Relaxed structures: FeAl3Si2

One point defect at a time was put into FeAl3Si2: Al vacancy (9-fold site); Fe vacancy. The perfect cell has 24 atoms. Its lattice was held, and the atoms relaxed.

FeAl3Si2 (I4cm), relaxed in r2SCAN+rVV10 (our DFT code):
{"group": "I4cm", "cell": {"a": 6.008, "c": 9.464}, "sites": [["Al", "4a", 0, 0, 0.2433], ["Al", "8c", 0.1621, 0.3379, 0.8911], ["Fe", "4a", 0, 0, 0.0003], ["Si", "8c", 0.1465, 0.3535, 0.5994]]}

FeAl3Si2 (I4cm), relaxed in mBEEF (VASP):
{"group": "I4cm", "cell": {"a": 5.977, "c": 9.442}, "sites": [["Al", "4a", 0, 0, 0.2424], ["Al", "8c", 0.1645, 0.3355, 0.89], ["Fe", "4a", 0, 0, 0.4998], ["Si", "8c", 0.1456, 0.3544, 0.6013]]}

A neutral Al vacancy (9-fold site) in FeAl3Si2 (I4cm), 24-atom cell, relaxed in r2SCAN (our DFT code):
23
Lattice="6.0178 0 0 0 6.0178 0 0 0 9.4702" pbc="T T T"
Fe 2.972 3.085 0.015
Fe 0.077 5.981 0.015
Si 5.008 1.999 0.643
Si 0.858 3.867 0.936
Si 2.2 0.887 0.957
Si 3.896 5.209 0.957
Al 0.021 0.039 2.294
Al 3.048 3.029 2.294
Al 2.008 1.025 3.712
Al 5.098 2.089 3.701
Al 1.02 4.029 3.727
Al 4.034 5.017 3.712
Fe 0.018 0.017 4.76
Fe 3.026 3.027 4.76
Si 3.861 0.852 5.528
Si 0.904 2.151 5.723
Si 5.16 3.913 5.723
Si 2.106 5.115 5.753
Al 5.752 0.155 7.116
Al 3.164 2.743 7.116
Al 1.946 4.955 8.366
Al 1.044 1.986 8.487
Al 4.995 4.053 8.487

A neutral Al vacancy (9-fold site) in FeAl3Si2 (I4cm), 24-atom cell, relaxed in PBEsol (our DFT code):
23
Lattice="6.0036 0 0 0 6.0036 0 0 0 9.4858" pbc="T T T"
Fe 2.968 3.076 0.023
Fe 0.074 5.969 0.023
Si 4.962 1.96 0.605
Si 2.185 0.889 0.944
Si 0.866 3.867 0.942
Si 3.891 5.187 0.944
Al 0.012 0.052 2.307
Al 3.054 3.013 2.307
Al 2.01 1.011 3.714
Al 5.099 2.097 3.716
Al 1.024 4.026 3.723
Al 4.013 5.012 3.714
Fe 0.017 0.019 4.78
Fe 3.021 3.019 4.78
Si 3.852 0.85 5.528
Si 0.917 2.143 5.737
Si 5.145 3.919 5.737
Si 2.09 5.092 5.771
Al 5.687 0.189 7.15
Al 3.191 2.685 7.15
Al 1.955 4.957 8.362
Al 1.03 2.006 8.49
Al 5.008 4.032 8.49

A neutral Al vacancy (9-fold site) in FeAl3Si2 (I4cm), 24-atom cell, relaxed in r2SCAN+rVV10 (our DFT code):
23
Lattice="6.0076 0 0 0 6.0076 0 0 0 9.4636" pbc="T T T"
Fe 2.968 3.079 0.015
Fe 0.075 5.971 0.015
Si 4.997 1.993 0.642
Si 0.857 3.861 0.936
Si 2.195 0.886 0.954
Si 3.89 5.199 0.954
Al 0.02 0.04 2.293
Al 3.044 3.024 2.293
Al 2.005 1.022 3.708
Al 5.09 2.087 3.697
Al 1.019 4.023 3.723
Al 4.026 5.009 3.708
Fe 0.018 0.018 4.758
Fe 3.021 3.021 4.758
Si 3.855 0.851 5.524
Si 0.904 2.147 5.72
Si 5.151 3.908 5.72
Si 2.102 5.105 5.751
Al 5.735 0.158 7.114
Al 3.162 2.732 7.114
Al 1.946 4.95 8.358
Al 1.04 1.985 8.479
Al 4.989 4.044 8.479

A neutral Al vacancy (9-fold site) in FeAl3Si2 (I4cm), 24-atom cell, relaxed in mBEEF (VASP):
23
Lattice="5.977 0 0 0 5.977 0 0 0 9.4416" pbc="T T T"
Fe 2.962 3.07 0.008
Fe 0.081 5.95 0.008
Si 5.024 2.035 0.695
Si 0.846 3.835 0.95
Si 2.186 0.872 0.982
Si 3.86 5.175 0.982
Al 0.01 0.033 2.274
Al 3.021 2.998 2.274
Al 1.958 1.044 3.695
Al 5.053 2.065 3.67
Al 1.025 4.013 3.698
Al 4.032 4.946 3.695
Fe 0.009 0.013 4.737
Fe 3.001 2.998 4.737
Si 3.823 0.835 5.507
Si 0.898 2.15 5.733
Si 5.139 3.886 5.733
Si 2.09 5.079 5.728
Al 5.665 0.212 7.095
Al 3.201 2.676 7.095
Al 1.896 4.884 8.303
Al 1.084 1.941 8.448
Al 4.929 4.073 8.448

A neutral Fe vacancy in FeAl3Si2 (I4cm), 24-atom cell, relaxed in r2SCAN (our DFT code):
{"group": "P4", "cell": {"a": 6.018, "c": 9.47}, "sites": [["Al", "1a", 0, 0, 0.2096], ["Al", "1a", 0, 0, 0.7386], ["Al", "1b", 0.5, 0.5, 0.2507], ["Al", "1b", 0.5, 0.5, 0.746], ["Al", "4d", 0.1576, 0.668, 0.3884], ["Al", "4d", 0.1632, 0.3197, 0.8959], ["Fe", "1a", 0, 0, 0.4972], ["Fe", "1b", 0.5, 0.5, 0.0042], ["Fe", "1b", 0.5, 0.5, 0.5016], ["Si", "4d", 0.1475, 0.3569, 0.5953], ["Si", "4d", 0.1518, 0.6271, 0.108]]}

A neutral Fe vacancy in FeAl3Si2 (I4cm), 24-atom cell, relaxed in PBEsol (our DFT code):
{"group": "P4", "cell": {"a": 6.004, "c": 9.486}, "sites": [["Al", "1a", 0, 0, 0.2092], ["Al", "1a", 0, 0, 0.7389], ["Al", "1b", 0.5, 0.5, 0.2518], ["Al", "1b", 0.5, 0.5, 0.7465], ["Al", "4d", 0.1568, 0.6679, 0.3882], ["Al", "4d", 0.161, 0.3228, 0.8945], ["Fe", "1a", 0, 0, 0.4978], ["Fe", "1b", 0.5, 0.5, 0.0045], ["Fe", "1b", 0.5, 0.5, 0.502], ["Si", "4d", 0.1487, 0.3561, 0.5962], ["Si", "4d", 0.1538, 0.6279, 0.1081]]}

A neutral Fe vacancy in FeAl3Si2 (I4cm), 24-atom cell, relaxed in r2SCAN+rVV10 (our DFT code):
{"group": "P4", "cell": {"a": 6.008, "c": 9.464}, "sites": [["Al", "1a", 0, 0, 0.2099], ["Al", "1a", 0, 0, 0.7386], ["Al", "1b", 0.5, 0.5, 0.2508], ["Al", "1b", 0.5, 0.5, 0.746], ["Al", "4d", 0.1576, 0.668, 0.3884], ["Al", "4d", 0.1629, 0.3202, 0.8956], ["Fe", "1a", 0, 0, 0.4973], ["Fe", "1b", 0.5, 0.5, 0.0043], ["Fe", "1b", 0.5, 0.5, 0.5016], ["Si", "4d", 0.1476, 0.3568, 0.5956], ["Si", "4d", 0.152, 0.6274, 0.108]]}

A neutral Fe vacancy in FeAl3Si2 (I4cm), 24-atom cell, relaxed in mBEEF (VASP):
{"group": "P4", "cell": {"a": 5.977, "c": 9.442}, "sites": [["Al", "1a", 0, 0, 0.2034], ["Al", "1a", 0, 0, 0.7388], ["Al", "1b", 0.5, 0.5, 0.2504], ["Al", "1b", 0.5, 0.5, 0.7446], ["Al", "4d", 0.1593, 0.6714, 0.3873], ["Al", "4d", 0.1677, 0.3157, 0.8948], ["Fe", "1a", 0, 0, 0.4989], ["Fe", "1b", 0.5, 0.5, 0.004], ["Fe", "1b", 0.5, 0.5, 0.5009], ["Si", "4d", 0.1469, 0.3576, 0.5977], ["Si", "4d", 0.1515, 0.6263, 0.1095]]}
